Tetragonal MgCd6ZnSe8 from first principles

The starting structure is that of Cd3ZnSe4 (P-43m), with 1/2 of the Zn replaced by Mg in one ordered arrangement.

Our DFT code relaxed the cell in r2SCAN, with our DFT code's soft PAW datasets, plane waves to 500 eV, Gaussian smearing of 0.02 eV. That geometry also served for G0W0@r2SCAN (VASP).

Computing times, on virtual CPUs of a shared AMD EPYC server
Method | k-points | One run
r2SCAN (our DFT code) | 5×5×2 | 74 s on 2 CPUs
GLLB-SC (GPAW) | 5×5×2 | not given
TM (VASP) | 5×5×2 | not given
LC-ωPBE (VASP) | 3×3×1 | not given
HSE06 (VASP) | 3×3×1 | not given
G0W0@r2SCAN (VASP) | 2×2×1 | not given
One run is the wall time to compute the 16-atom cell from scratch, at fixed geometry with those k-points, plus any analysis of its bands, orbitals and charges, which differs between methods.

The G0W0@r2SCAN gap is rough, as its basis and k-mesh aren't fully converged. For the thermal conductivity, force constants were fitted to randomly displaced supercells, with k-meshes of their own, for the phonons' Boltzmann equation with three-phonon, four-phonon and isotope scattering. The crystal is perfect, ordered and at its 0 K volume, and conduction and scattering by electrons are left out. With r2SCAN or PBEsol, half of about 90 measured crystals came within a fifth and nine in ten within a factor of 2, not counting the softest and most anharmonic, for which no value is given. A random alloy can conduct several times less than an ordered one, and tens of times less if its masses differ widely. A learned potential lacks long-range dipole forces, and is typically 10 to 25% from DFT.

The crystal is tetragonal (P-42m). Its primitive cell in fractional coordinates:
a, b, c = 6.049, 6.049, 12.104 Å; α, β, γ = 90°, 90°, 90°
Mg 0 0 0
Zn 0 0 0.5
Se 0.7629 0.7629 0.383
Se 0.2371 0.2371 0.383
Se 0.2451 0.7549 0.1242
Se 0.7549 0.2451 0.1242
Se 0.7549 0.7549 0.8758
Se 0.2451 0.2451 0.8758
Se 0.2371 0.7629 0.617
Se 0.7629 0.2371 0.617
Cd 0.5 0.5 0
Cd 0 0.5 0.2537
Cd 0.5 0 0.2537
Cd 0.5 0.5 0.5
Cd 0 0.5 0.7463
Cd 0.5 0 0.7463

At 0 K, r2SCAN finds no imaginary vibration at the zone centre.

Band gap (eV): r2SCAN gives 1.38, G0W0@r2SCAN gives 1.81
Formation energy (eV/atom): r2SCAN gives −0.856
Volume per atom (Å³): r2SCAN gives 27.68
Mean lattice thermal conductivity at 300 K (W/(m K)): r2SCAN gives 5.12

In r2SCAN the gap is direct; the valence edge is mainly Se p; the conduction edge is mainly Cd s and Se s. LC-ωPBE typically makes a semiconductor's gap 4.5 eV too wide. The hybrid LC-ωPBE in the program VASP disagrees on the band gap, giving 6.47 eV. LDA in the program VASP disagrees on the band gap, giving 0.64 eV.